Computed properties of Ti3Pd3Ga2B (Amm2)

This crystal was derived from Ti3Ni3Ga2B (Amm2; itself made from Ti6BSi2 by substitution) by replacing Ni by Pd.

How was it computed?
The geometry is from PBEsol (GPAW, 600 eV cutoff) under symmetry constraints. Values from the machine-learned potential PET-OMat-S follow a separate relaxation.

Computing times, on virtual CPUs of a shared server
Method | k-points | One run
PBEsol (GPAW) | 10×5×5 | 1.9 min on 8 CPUs
r2SCAN (VASP) | 10×5×5 | not given
PET-OMat-S | n/a | under 1 s on 1 CPU
One run is the wall time to compute the 9-atom cell from scratch, at fixed geometry with those k-points, plus any analysis of its bands, orbitals and charges, which differs between methods.

The density of states is a broadened average over interpolated bands, and can be 20% or more from the value at the Fermi level itself.

Where are the atoms?
The crystal is orthorhombic (Amm2). Its primitive cell in extended XYZ format, in Å:
9
Lattice="0 3.0736 0 5.9418 0 -3.4486 -5.9418 0 -3.4486" pbc="T T T"
B 0 0 -6.853
Ti 0 1.537 -1.67
Ti 2.231 0 -1.344
Ti -2.231 0 -1.344
Pd 4.496 1.537 -2.653
Pd -4.496 1.537 -2.653
Pd 0 0 -4.049
Ga -1.956 1.537 -3.512
Ga 1.956 1.537 -3.512

What does the calculation predict?
Method | Formation energy (eV/atom) | Volume per atom (Å³) | Bulk modulus (GPa) | Density of states at E_F (states/eV per atom)
PBEsol | −0.527 | 14.00 | n/a | 0.68
PET-OMat-S | −0.472 | 14.59 | 133 | n/a

It has no band gap in PBEsol, and the states at the Fermi level are mainly Ti d and Pd d.

What is known of its stability?
At 0 K, PET-OMat-S finds no imaginary vibration in a supercell of 18 atoms.